Relaxed structures: TiN

In TiN, a fraction x of the Ti atoms was replaced by Sc. Every composition used one cell of 6 atoms with 3 of these sites, and the atoms and the lattice relaxed.

Sc2TiN3 (Immm), relaxed in PBE (VASP):
{"group": "Immm", "cell": {"a": 3.115, "b": 4.422, "c": 9.383}, "sites": [["N", "2d", 0, 0.5, 0], ["N", "4j", 0, 0.5, 0.3415], ["Sc", "4i", 0, 0, 0.3333], ["Ti", "2a", 0, 0, 0]]}
